Computed properties of B6AlP7 (R3m)

This crystal was modelled from Ga6AlP7 (R3m; itself made from GaP by substitution) by replacing Ga by B.

How was it computed?
PBE: plane-wave DFT (VASP), gave the structure
PET-MAD-S 1.6: machine-learned potential, relaxed for itself

Computing times, on virtual CPUs of a shared server
Method | k-points | One run
PBE (VASP) | 10×10×10 | 1.7 min on 4 CPUs
PET-MAD-S 1.6 | n/a | under 1 s on 1 CPU
One run is the wall time to compute the 14-atom cell from scratch, at fixed geometry with those k-points, plus any analysis of its bands, orbitals and charges, which differs between methods.

The density of states is a broadened average over interpolated bands, and can be 20% or more from the value at the Fermi level itself. The formation energy's elemental references include orthorhombic P.

What does the calculation predict?
Property | Method and value
Formation energy (eV/atom) | PBE gives −0.322, PET-MAD-S 1.6 gives −0.406
Volume per atom (Å³) | PBE gives 12.79, PET-MAD-S 1.6 gives 12.69
Bulk modulus (GPa) | PET-MAD-S 1.6 gives 150
Density of states within 0.4 eV of E_F (states/eV per atom) | PBE gives 0.08

It has no band gap in PBE.

What is known of its stability?
At 0 K, PET-MAD-S 1.6 finds no imaginary vibration in a supercell of 56 atoms.

Where are the atoms?
Trigonal, R3m (No. 160, hexagonal axes), with a = 3.275 Å, c = 57.851 Å
Al 3a (0, 0, 0.8584)
P 3a (0, 0, 0.0354), 3a (0, 0, 0.7473), 3a (0, 0, 0.4592), 3a (0, 0, 0.1710), 3a (0, 0, 0.8997), 3a (0, 0, 0.6117), 3a (0, 0, 0.3236)
B 3a (0, 0, 0.0014), 3a (0, 0, 0.7132), 3a (0, 0, 0.4251), 3a (0, 0, 0.1369), 3a (0, 0, 0.5776), 3a (0, 0, 0.2895)